Computed properties of TiVSn2S8 (C2/m)

The starting structure is that of SnS2 (Fd-3m), with 1/4 of the Sn replaced by Ti and 1/4 of the Sn replaced by V in one ordered arrangement.

How was it computed?
PBEsol: plane-wave DFT, gave the structure
MACE-MPA-0: machine-learned potential, relaxed for itself
r2SCAN: meta-GGA DFT, at the PBEsol geometry

Computing times, on virtual CPUs of a shared Intel Xeon (Granite Rapids) server
Method | k-points | One run
PBEsol | 5×5×6 | 1.7 min on 4 CPUs
r2SCAN | 5×5×6 | 3.8 min on 2 CPUs
HSE06 | 3×3×3 | 5 min on 4 CPUs
MACE-MPA-0 | n/a | under 1 s on 1 CPU
One run is the wall time to compute the 12-atom cell from scratch, at fixed geometry with those k-points, plus any analysis of its bands, orbitals and charges, which differs between methods.

The formation energy's elemental references include the S8 molecule. Bulk TiVSn2S8 was computed with parallel spins. At its relaxed geometry under PBEsol, the lower of two antiparallel starts ends within 15 meV per magnetic atom, so the true order is left open.

Where are the atoms?
data_TiVSn2S8
_symmetry_space_group_name_H-M 'C2/m'
_symmetry_Int_Tables_number 12
_cell_length_a 12.16
_cell_length_b 7.428
_cell_length_c 6.641
_cell_angle_alpha 90
_cell_angle_beta 122.97
_cell_angle_gamma 90
loop_
_atom_site_label
_atom_site_fract_x
_atom_site_fract_y
_atom_site_fract_z
S1 0.0035 0.2686 0.2484
S2 0.7321 0 0.2462
S3 0.261 0 0.2789
Ti1 0 0.5 0.5
V1 0 0.5 0
Sn1 0.25 0.25 0

What is known of its stability?
At 0 K, MACE-MPA-0 finds it unstable, with imaginary vibration at the zone centre (down to 77i cm⁻¹).

What does the calculation predict?
Property | Method and value
Formation energy (eV/atom) | PBEsol gives −0.710, MACE-MPA-0 gives −0.674
Spin moment per atom (μB) | PBEsol gives 0.10, r2SCAN gives 0.10
Volume per atom (Å³) | PBEsol gives 20.97, MACE-MPA-0 gives 21.86
Bulk modulus (GPa) | MACE-MPA-0 gives 43

It has no band gap in PBEsol, and the states at the Fermi level are mainly V d and S p.